Relaxed structures: SrFeCO2

In SrFeCO2, every C atom was replaced by N or Si. Each began in the structure of SrFeCO2, and the atoms and the lattice relaxed within its symmetry.

SrFeNO2 (P4/mmm), spin-polarized, relaxed in PBEsol (VASP):
{"group": "P4/mmm", "cell": {"a": 3.934, "c": 3.546}, "sites": [["Fe", "1d", 0.5, 0.5, 0.5], ["N", "1c", 0.5, 0.5, 0], ["O", "2e", 0, 0.5, 0.5], ["Sr", "1a", 0, 0, 0]]}
